Computed properties of Hg3BeSe2Te2 (Pmm2)

This crystal was derived from Hg3ZnSe2Te2 (Pmm2; itself made from HgTe by substitution) by replacing Zn by Be.

Method
Our DFT code relaxed the cell in PBEsol, with our DFT code's soft PAW datasets, plane waves to 420 eV, Gaussian smearing of 0.02 eV. That geometry also served for the hybrid HSE06 (VASP). A copy was also relaxed with the machine-learned potential PET-OMat-S and r2SCAN (our DFT code).

Computing times, on virtual CPUs of a shared AMD EPYC server
Method | k-points | One run
PBEsol (our DFT code) | 6×3×4 | 38 s on 1 CPU
r2SCAN (our DFT code) | 6×3×4 | 61 s on 1 CPU
HSE06 (VASP) | 3×2×2 | not given
HSEsol (VASP) | 3×2×2 | not given
PET-OMat-S | n/a | under 1 s on 1 CPU
One run is the wall time to compute the 8-atom cell from scratch, at fixed geometry with those k-points, plus any analysis of its bands, orbitals and charges, which differs between methods.

Spin-orbit coupling is left out of the properties listed below, though the crystal holds Hg and Te.

Structure
The crystal is orthorhombic (Pmm2). Its primitive cell in JSON:
{"lattice_angstrom": [[4.2438, 0.0, 0.0], [0.0, 8.6438, 0.0], [0.0, 0.0, 6.118]], "species": ["Be", "Se", "Se", "Te", "Te", "Hg", "Hg", "Hg"], "fractional": [[0.0, 0.0, 0.9891], [0.5, 0.5, 0.7265], [0.5, 0.0, 0.8113], [0.0, 0.775, 0.2236], [0.0, 0.225, 0.2236], [0.0, 0.5, 0.9866], [0.5, 0.771, 0.5196], [0.5, 0.229, 0.5196]]}

Be has 2 Se at 2.38 and 2 Te at 2.42 Å; Hg has 2 Se at 2.65 to 2.67 and 2 Te at 2.78 to 2.79 Å.

Properties
Property | PBEsol | HSE06 | PET-OMat-S | r2SCAN
Band gap (eV) | 0.00 | 0.59 | n/a | n/a
Formation energy (eV/atom) | −0.214 | n/a | −0.217 | −0.278
Volume per atom (Å³) | 28.05 | n/a | 29.76 | 28.80
Bulk modulus (GPa) | 49 | n/a | 41 | n/a
Shear modulus (GPa) | 17 | n/a | 16 | n/a
Debye temperature from elasticity (K) | 167 | n/a | 163 | n/a

It has no band gap in PBEsol.

Stability
At 0 K, PBEsol finds no imaginary vibration at the zone centre.